Computed properties of In4GaSb5 (R-3m)

This crystal was derived from In4GaAs5 (R-3m; itself made from InAs by substitution) by replacing As by Sb.

We optimised the atoms and lattice with plane-wave r2SCAN in VASP, keeping the symmetry. For comparison we relaxed it with PBEsol (VASP) and the machine-learned potential MACE-MPA-0.

Computing times, on virtual CPUs of a shared Intel Xeon server
Method | k-points | One run
r2SCAN (VASP) | 8×8×8 | 4.1 min on 8 CPUs
PBEsol (VASP) | 8×8×8 | 2.1 min on 6 CPUs
MGGAC (VASP) | 8×8×8 | 5.3 min on 4 CPUs
HSE06 (VASP) | 5×5×5 | 2.1 h on 16 CPUs
MACE-MPA-0 | n/a | under 1 s on 1 CPU
One run is the wall time to compute the 10-atom cell from scratch, at fixed geometry with those k-points, plus any analysis of its bands, orbitals and charges, which differs between methods.

A machine-learned potential finds that this structure, once disturbed, distorts and gains at least 31 meV per atom. The density of states is a broadened average over interpolated bands, and can be 20% or more from the value at the Fermi level itself.

The crystal is trigonal (R-3m). Its primitive cell in POSCAR format:
In4GaSb5
1.0
4.2703 0 0
-2.1352 -3.6982 0
0 2.4655 -17.2901
Ga Sb In
1 5 4
Direct
0.5 0 0.5
0.4019 0.8038 0.2057
0.804 0.608 0.4121
0.196 0.392 0.5879
0.5981 0.1962 0.7943
0 0 0
0.1022 0.2044 0.3065
0.8978 0.7956 0.6935
0.2992 0.5983 0.8975
0.7008 0.4017 0.1025

Method | Formation energy (eV/atom) | Volume per atom (Å³) | Bulk modulus (GPa) | Density of states at E_F (states/eV per atom)
r2SCAN | −0.025 | 27.31 | n/a | 0.57
PBEsol | 0.008 | 26.61 | n/a | 0.57
MACE-MPA-0 | 0.012 | 27.65 | 46 | n/a

It has no band gap in r2SCAN.

At 0 K, MACE-MPA-0 finds a vibration that is very soft or unstable.